HfMo2Nb2C5 (Imm2)

This crystal was built from HfTa2Nb2C5 (Imm2; itself made from TaC by substitution) by replacing Ta by Mo.

Method
Structure relaxed by PBE in the program GPAW. Relaxed separately: the machine-learned potential PET-MAD-S 1.6.

Computing times, on virtual CPUs of a shared server
Method | k-points | One run
PBE (GPAW) | 9×9×9 | 6.4 min on 8 CPUs
LAK (VASP) | 9×9×9 | not given
PET-MAD-S 1.6 | n/a | under 1 s on 1 CPU
One run is the wall time to compute the 10-atom cell from scratch, at fixed geometry with those k-points, plus any analysis of its bands, orbitals and charges, which differs between methods.

A machine-learned potential finds that this structure, once disturbed, distorts and gains at least 11 meV per atom. The density of states is a broadened average over interpolated bands, and can be 20% or more from the value at the Fermi level itself. The formation energy's elemental references include diamond-cubic C.

Properties
Property | PBE | PET-MAD-S 1.6
Formation energy (eV/atom) | −0.410 | −0.467
Volume per atom (Å³) | 11.11 | 11.06
Density of states within 0.4 eV of E_F (states/eV per atom) | 0.45 | n/a

It has no band gap in PBE, and the states at the Fermi level are mainly Mo d and Nb d.

Stability
At 0 K, PET-MAD-S 1.6 finds it unstable, with imaginary vibration at the zone centre (down to 38i cm⁻¹).

Structure
The crystal is orthorhombic (Imm2). Its primitive cell in POSCAR format:
HfMo2Nb2C5
1.0
-3.1444 0 0
0 -4.4664 0
1.5722 2.2332 7.9109
C Nb Hf Mo
5 2 1 2
Direct
0.9999 0.4999 0.9999
0.5994 0.0994 0.1989
0.1969 0.6969 0.3938
0.8004 0.3004 0.6007
0.4033 0.9033 0.8067
0.0013 0.0013 0.0026
0.1977 0.1977 0.3955
0.8006 0.8006 0.6011
0.5992 0.5992 0.1984
0.4012 0.4012 0.8024